Relaxed structures: CuO

The amount of Pb in CuO was varied, by putting it in place of one Cu atom in cells of 40, 16 and 8 atoms. In each cell the atoms and the lattice relaxed.

Pb substituting for Cu in CuO (P42/mmc), 5% Pb, relaxed in r2SCAN:
{"group": "C2/m", "cell": {"a": 13.031, "b": 10.291, "c": 9.095, "beta": 133.37}, "sites": [["Cu", "2c", 0, 0, 0.5], ["Cu", "4g", 0, 0.25, 0], ["Cu", "4i", 0.0916, 0.5, 0.2885], ["Cu", "4i", 0.1156, 0, 0.3205], ["Cu", "4i", 0.1735, 0, 0.0642], ["Cu", "4i", 0.2033, 0.5, 0.1025], ["Cu", "8j", 0.107, 0.2459, 0.8111], ["Cu", "8j", 0.2135, 0.2457, 0.6169], ["O", "8j", 0.0258, 0.1249, 0.8685], ["O", "8j", 0.0576, 0.3746, 0.9086], ["O", "8j", 0.1473, 0.1221, 0.6967], ["O", "8j", 0.1981, 0.3617, 0.7659], ["O", "8j", 0.2389, 0.3757, 0.4898], ["Pb", "2d", 0, 0.5, 0.5]]}

Pb substituting for Cu in CuO (P42/mmc), 5% Pb, relaxed in PBEsol:
{"group": "C2/m", "cell": {"a": 13.001, "b": 10.23, "c": 9.116, "beta": 133.4}, "sites": [["Cu", "2c", 0, 0, 0.5], ["Cu", "4g", 0, 0.2505, 0], ["Cu", "4i", 0.0925, 0.5, 0.2905], ["Cu", "4i", 0.1142, 0, 0.3189], ["Cu", "4i", 0.1745, 0, 0.0657], ["Cu", "4i", 0.2028, 0.5, 0.1019], ["Cu", "8j", 0.1076, 0.2459, 0.8117], ["Cu", "8j", 0.2139, 0.2455, 0.6173], ["O", "8j", 0.0276, 0.125, 0.871], ["O", "8j", 0.0567, 0.3751, 0.9071], ["O", "8j", 0.1478, 0.1218, 0.6974], ["O", "8j", 0.1974, 0.3614, 0.7644], ["O", "8j", 0.2404, 0.3757, 0.4917], ["Pb", "2d", 0, 0.5, 0.5]]}

Pb substituting for Cu in CuO (P42/mmc), 5% Pb, relaxed in HSE06:
{"group": "C2/m", "cell": {"a": 13.127, "b": 10.266, "c": 9.141, "beta": 133.19}, "sites": [["Cu", "2c", 0, 0, 0.5], ["Cu", "4g", 0, 0.2494, 0], ["Cu", "4i", 0.0904, 0.5, 0.286], ["Cu", "4i", 0.1157, 0, 0.3199], ["Cu", "4i", 0.1757, 0, 0.0662], ["Cu", "4i", 0.2041, 0.5, 0.1024], ["Cu", "8j", 0.106, 0.245, 0.8101], ["Cu", "8j", 0.2123, 0.2453, 0.6144], ["O", "8j", 0.0246, 0.1242, 0.8663], ["O", "8j", 0.0612, 0.3727, 0.9125], ["O", "8j", 0.1451, 0.1227, 0.6939], ["O", "8j", 0.1958, 0.3605, 0.7634], ["O", "8j", 0.2396, 0.3761, 0.4915], ["Pb", "2d", 0, 0.5, 0.5]]}

Pb substituting for Cu in CuO (P42/mmc), 12.5% Pb, relaxed in r2SCAN:
{"group": "Imm2", "cell": {"a": 6.182, "b": 10.409, "c": 5.823}, "sites": [["Cu", "2a", 0, 0, 0.23], ["Cu", "2a", 0, 0, 0.7505], ["Cu", "2b", 0, 0.5, 0.2901], ["Cu", "8e", 0.246, 0.2492, 0.4937], ["O", "8e", 0.2154, 0.1349, 0.2379], ["O", "8e", 0.2395, 0.1239, 0.7495], ["Pb", "2b", 0, 0.5, 0.8458]]}

Pb substituting for Cu in CuO (P42/mmc), 12.5% Pb, relaxed in PBEsol:
{"group": "Imm2", "cell": {"a": 6.154, "b": 10.344, "c": 5.838}, "sites": [["Cu", "2a", 0, 0, 0.7137], ["Cu", "2b", 0, 0.5, 0.2481], ["Cu", "2b", 0, 0.5, 0.7704], ["Cu", "8e", 0.2466, 0.2512, 0.5061], ["O", "8e", 0.2154, 0.3648, 0.7623], ["O", "8e", 0.2411, 0.3767, 0.2495], ["Pb", "2a", 0, 0, 0.1558]]}

Pb substituting for Cu in CuO (P42/mmc), 12.5% Pb, relaxed in HSE06:
{"group": "Imm2", "cell": {"a": 6.34, "b": 10.434, "c": 5.738}, "sites": [["Cu", "2a", 0, 0, 0.2325], ["Cu", "2a", 0, 0, 0.7447], ["Cu", "2b", 0, 0.5, 0.3078], ["Cu", "8e", 0.2463, 0.2505, 0.4921], ["O", "8e", 0.2175, 0.1347, 0.2391], ["O", "8e", 0.23, 0.1279, 0.7444], ["Pb", "2b", 0, 0.5, 0.8532]]}

Pb substituting for Cu in CuO (P42/mmc), 25% Pb, relaxed in r2SCAN:
{"group": "Fmmm", "cell": {"a": 5.695, "b": 6.866, "c": 10.528}, "sites": [["Cu", "4a", 0, 0, 0], ["Cu", "8f", 0.25, 0.25, 0.25], ["O", "16m", 0, 0.2065, 0.1318], ["Pb", "4b", 0, 0, 0.5]]}

Pb substituting for Cu in CuO (P42/mmc), 25% Pb, relaxed in PBEsol:
{"group": "Fmmm", "cell": {"a": 5.706, "b": 6.841, "c": 10.442}, "sites": [["Cu", "4b", 0, 0, 0.5], ["Cu", "8f", 0.25, 0.25, 0.25], ["O", "16m", 0, 0.2063, 0.3685], ["Pb", "4a", 0, 0, 0]]}

Pb substituting for Cu in CuO (P42/mmc), 25% Pb, relaxed in HSE06:
{"group": "Fmmm", "cell": {"a": 5.626, "b": 6.917, "c": 10.833}, "sites": [["Cu", "4b", 0, 0, 0.5], ["Cu", "8f", 0.25, 0.25, 0.25], ["O", "16m", 0, 0.2189, 0.3641], ["Pb", "4a", 0, 0, 0]]}
